Relaxed structures: Mo3Sn

The amount of As in Mo3Sn was varied, by putting it in place of one Sn atom in cells of 32 and 16 atoms. In each cell the atoms and the lattice relaxed.

Mo3Sn (Pm-3n), relaxed in LDA (VASP):
{"group": "Pm-3n", "cell": {"a": 5.039}, "sites": [["Mo", "6c", 0, 0.5, 0.25], ["Sn", "2a", 0, 0, 0]]}

Mo3Sn (Pm-3n), relaxed in BEEF-vdW (VASP):
{"group": "Pm-3n", "cell": {"a": 5.128}, "sites": [["Mo", "6c", 0, 0.5, 0.25], ["Sn", "2a", 0, 0, 0]]}

Mo3Sn (Pm-3n), relaxed in r2SCAN+D3(BJ)-ATM (our DFT code):
{"group": "Pm-3n", "cell": {"a": 5.079}, "sites": [["Mo", "6c", 0, 0.5, 0.25], ["Sn", "2a", 0, 0, 0]]}

As substituting for Sn in Mo3Sn (Pm-3n), 12.5% As, relaxed in r2SCAN (our DFT code):
{"group": "Im-3", "cell": {"a": 10.149}, "sites": [["As", "2a", 0, 0, 0], ["Mo", "24g", 0, 0.2447, 0.1234], ["Mo", "24g", 0, 0.2503, 0.3749], ["Sn", "6b", 0, 0, 0.5], ["Sn", "8c", 0.25, 0.25, 0.25]]}

As substituting for Sn in Mo3Sn (Pm-3n), 12.5% As, relaxed in PBEsol (our DFT code):
{"group": "Im-3", "cell": {"a": 10.089}, "sites": [["As", "2a", 0, 0, 0], ["Mo", "24g", 0, 0.2447, 0.1233], ["Mo", "24g", 0, 0.2502, 0.3749], ["Sn", "6b", 0, 0, 0.5], ["Sn", "8c", 0.25, 0.25, 0.25]]}

As substituting for Sn in Mo3Sn (Pm-3n), 12.5% As, relaxed in BEEF-vdW (VASP):
{"group": "Im-3", "cell": {"a": 10.218}, "sites": [["As", "2a", 0, 0, 0], ["Mo", "24g", 0, 0.2446, 0.1233], ["Mo", "24g", 0, 0.2503, 0.375], ["Sn", "6b", 0, 0, 0.5], ["Sn", "8c", 0.25, 0.25, 0.25]]}

As substituting for Sn in Mo3Sn (Pm-3n), 12.5% As, relaxed in r2SCAN+D3(BJ)-ATM (our DFT code):
{"group": "Im-3", "cell": {"a": 10.122}, "sites": [["As", "2a", 0, 0, 0], ["Mo", "24g", 0, 0.2448, 0.1234], ["Mo", "24g", 0, 0.2503, 0.3749], ["Sn", "6b", 0, 0, 0.5], ["Sn", "8c", 0.25, 0.25, 0.25]]}

As substituting for Sn in Mo3Sn (Pm-3n), 12.5% As, relaxed in HSE06 (our DFT code):
{"group": "Im-3", "cell": {"a": 10.093}, "sites": [["As", "2a", 0, 0, 0], ["Mo", "24g", 0, 0.2445, 0.1234], ["Mo", "24g", 0, 0.2503, 0.3749], ["Sn", "6b", 0, 0, 0.5], ["Sn", "8c", 0.25, 0.25, 0.25]]}

As substituting for Sn in Mo3Sn (Pm-3n), 25% As, relaxed in r2SCAN (our DFT code):
{"group": "Fm-3", "cell": {"a": 10.11}, "sites": [["As", "4a", 0, 0, 0], ["Mo", "48h", 0, 0.2444, 0.1236], ["Sn", "4b", 0, 0, 0.5], ["Sn", "8c", 0.25, 0.25, 0.25]]}

As substituting for Sn in Mo3Sn (Pm-3n), 25% As, relaxed in PBEsol (our DFT code):
{"group": "Fm-3", "cell": {"a": 10.051}, "sites": [["As", "4a", 0, 0, 0], ["Mo", "48h", 0, 0.2445, 0.1235], ["Sn", "4b", 0, 0, 0.5], ["Sn", "8c", 0.25, 0.25, 0.25]]}

As substituting for Sn in Mo3Sn (Pm-3n), 25% As, relaxed in LDA (VASP):
{"group": "Fm-3", "cell": {"a": 10.005}, "sites": [["As", "4a", 0, 0, 0], ["Mo", "48h", 0, 0.2444, 0.1235], ["Sn", "4b", 0, 0, 0.5], ["Sn", "8c", 0.25, 0.25, 0.25]]}

As substituting for Sn in Mo3Sn (Pm-3n), 25% As, relaxed in BEEF-vdW (VASP):
{"group": "Fm-3", "cell": {"a": 10.179}, "sites": [["As", "4a", 0, 0, 0], ["Mo", "48h", 0, 0.2444, 0.1235], ["Sn", "4b", 0, 0, 0.5], ["Sn", "8c", 0.25, 0.25, 0.25]]}

As substituting for Sn in Mo3Sn (Pm-3n), 25% As, relaxed in r2SCAN+D3(BJ)-ATM (our DFT code):
{"group": "Fm-3", "cell": {"a": 10.083}, "sites": [["As", "4a", 0, 0, 0], ["Mo", "48h", 0, 0.2445, 0.1236], ["Sn", "4b", 0, 0, 0.5], ["Sn", "8c", 0.25, 0.25, 0.25]]}

As substituting for Sn in Mo3Sn (Pm-3n), 25% As, relaxed in HSE06 (our DFT code):
{"group": "Fm-3", "cell": {"a": 10.055}, "sites": [["As", "4a", 0, 0, 0], ["Mo", "48h", 0, 0.2439, 0.1237], ["Sn", "4b", 0, 0, 0.5], ["Sn", "8c", 0.25, 0.25, 0.25]]}
